Crystal record: Mg4Ru2CuAg (P4/mmm)

Mg4Ru2CuAg was modelled from Mg2RhCu (P4/mmm) by replacing Rh by Ru, then making a 1 + 1 superlattice of Cu and Ag (001) planes.

Method
The geometry is from r2SCAN (our DFT code, 500 eV cutoff) under symmetry constraints. Values from the hybrid HSE06 (our DFT code), PBEsol (our DFT code) and the machine-learned potential PET-OMAD-S follow a separate relaxation.

Computing times, on virtual CPUs of a shared AMD EPYC server
Method | k-points | One run
r2SCAN (our DFT code) | 9×9×6 | 43 s on 1 CPU
r2SCAN (VASP) | 9×9×6 | not given
PBEsol (our DFT code) | 9×9×6 | 29 s on 1 CPU
r2SCAN+SOC (VASP) | 9×9×6 | not given
rMS-RPBEl (VASP) | 9×9×6 | not given
HSE06 (our DFT code) | 9×9×6 | 52 s on 8 CPUs
HSE12s (our DFT code) | 9×9×6 | 45 s on 8 CPUs
PET-OMAD-S | n/a | under 1 s on 1 CPU
One run is the wall time to compute the 8-atom cell from scratch, at fixed geometry with those k-points, plus any analysis of its bands, orbitals and charges, which differs between methods.

HSE06 tends to make a metal's bands too wide and its moments too large, so a GGA is often nearer to measurement. The density of states is a broadened average over interpolated bands, and can be 20% or more from the value at the Fermi level itself.

Structure
{"space_group": "P4/mmm (No. 123)", "abc_angstrom": [4.247, 4.247, 6.859], "angles": [90, 90, 90], "sites": [["Mg", "4i", 0, 0.5, 0.2574], ["Ag", "1c", 0.5, 0.5, 0], ["Cu", "1d", 0.5, 0.5, 0.5], ["Ru", "1a", 0, 0, 0], ["Ru", "1b", 0, 0, 0.5]]}

Stability
At 0 K, PBEsol finds no imaginary vibration at the zone centre, though PET-OMAD-S finds it unstable, with imaginary vibration in a supercell of 64 atoms (down to 28i cm⁻¹).

Properties
Property | r2SCAN | HSE06 | PBEsol | PET-OMAD-S
Formation energy (eV/atom) | −0.022 | −0.072 | 0.010 | −0.005
Volume per atom (Å³) | 15.47 | 15.51 | 15.30 | 15.24
Bulk modulus (GPa) | n/a | 102 | 106 | 103
Density of states within 0.4 eV of E_F (states/eV per atom) | 0.45 | 0.32 | 0.49 | n/a
Shear modulus (GPa) | n/a | 59 | 57 | 53
Debye temperature from elasticity (K) | n/a | 404 | 398 | 385

It has no band gap in r2SCAN, and the states at the Fermi level are mainly Ru d. It has none in HSE06 or HSE12s either.